Relaxed structures: GaAlAsSb

Films of GaAlAsSb with (11-20) faces were cut to different thicknesses. Each has the bulk's composition, and bare surfaces. Indices refer to the conventional cell of the ordered crystal (P3m1). The in-plane lattice was held at the bulk's, and all atoms relaxed.

The (11-20) surface of GaAlAsSb (P3m1), 4.2 Å film, relaxed in PBE (GPAW):
8
Lattice="6.9512 0 0 0 7.2933 0 0 0 15.1054" pbc="T T F"
Sb 4.47 5.995 6.102
As 1.001 3.742 6.413
Al 6.876 5.779 7.225
Ga 3.295 3.933 7.272
Ga 3.295 0.286 7.834
Al 6.876 2.132 7.88
As 1.001 0.096 8.693
Sb 4.47 2.348 9.004

The (11-20) surface of GaAlAsSb (P3m1), 6.3 Å film, relaxed in PBE (GPAW):
12
Lattice="6.9512 0 0 0 7.2933 0 0 0 17.2108" pbc="T T F"
Sb 4.383 6.278 6.153
As 0.89 3.542 6.391
Ga 3.251 4.013 6.88
Al 6.847 5.692 7.005
As 0.968 0.014 8.605
Sb 4.467 2.364 8.605
Al 0.267 2.533 8.605
Ga 3.528 7.091 8.605
Al 6.847 5.692 10.206
Ga 3.251 4.013 10.331
As 0.89 3.542 10.819
Sb 4.383 6.278 11.058

The (11-20) surface of GaAlAsSb (P3m1), 8.4 Å film, relaxed in PBE (GPAW):
16
Lattice="6.9512 0 0 0 7.2933 0 0 0 19.3162" pbc="T T F"
Sb 4.377 6.226 6.059
As 0.88 3.587 6.476
Ga 3.231 4.056 6.993
Al 6.772 5.695 7.111
Ga 3.475 7.175 8.412
As 0.945 0.016 8.613
Al 0.217 2.468 8.589
Sb 4.436 2.38 8.657
As 0.945 3.663 10.703
Sb 4.436 6.027 10.659
Al 0.217 6.115 10.728
Ga 3.475 3.529 10.904
Al 6.772 2.048 12.205
Ga 3.231 0.409 12.324
As 0.88 7.234 12.841
Sb 4.377 2.579 13.258
